Relaxed structures: MgHf2N

The crystal structure of MgHf2N was changed from R-3m to C2/m or R3m. The composition was held, and the atoms and the lattice relaxed within each structure's symmetry.

MgHf2N (R-3m), started as R-3m, relaxed in r2SCAN (VASP):
{"group": "R-3m", "cell": {"a": 3.212, "c": 22.897}, "sites": [["Hf", "6c", 0, 0, 0.2207], ["Mg", "3a", 0, 0, 0], ["N", "3b", 0, 0, 0.5]]}

MgHf2N (R-3m), started as R-3m, relaxed in PBEsol (VASP):
{"group": "R-3m", "cell": {"a": 3.194, "c": 22.839}, "sites": [["Hf", "6c", 0, 0, 0.2205], ["Mg", "3a", 0, 0, 0], ["N", "3b", 0, 0, 0.5]]}

MgHf2N (R3m), relaxed in PBEsol (VASP):
{"group": "R3m", "cell": {"a": 3.201, "c": 22.844}, "sites": [["Hf", "3a", 0, 0, 0.5537], ["Hf", "3a", 0, 0, 0.7802], ["Mg", "3a", 0, 0, 0], ["N", "3a", 0, 0, 0.1675]]}
